Relaxed structures: Ge

Films of Ge with (10-10) faces were cut to different thicknesses. Hydrogen caps every broken bond. The in-plane lattice was held at the bulk's, and all atoms relaxed.

The (10-10) surface of Ge (P63/mmc), 17.3 Å film, hydrogen-capped, relaxed in PBEsol (GPAW):
24
Lattice="4.0056 0 0 0 6.6049 0 0 0 30.9712" pbc="T T F"
H 2.003 3.383 6.549
H 2.003 6.525 6.549
Ge 2.003 0.425 8.032
Ge 2.003 2.877 8.032
Ge 0 3.723 9.148
Ge 0 6.185 9.148
Ge 0 0.415 11.45
Ge 0 2.887 11.45
Ge 2.003 3.718 12.601
Ge 2.003 6.189 12.601
Ge 2.003 0.416 14.91
Ge 2.003 2.887 14.91
Ge 0 3.718 16.061
Ge 0 6.189 16.061
Ge 0 0.416 18.37
Ge 0 2.887 18.37
Ge 2.003 3.718 19.521
Ge 2.003 6.19 19.521
Ge 2.003 0.42 21.823
Ge 2.003 2.882 21.823
Ge 0 3.728 22.939
Ge 0 6.18 22.939
H 0 0.08 24.422
H 0 3.222 24.422
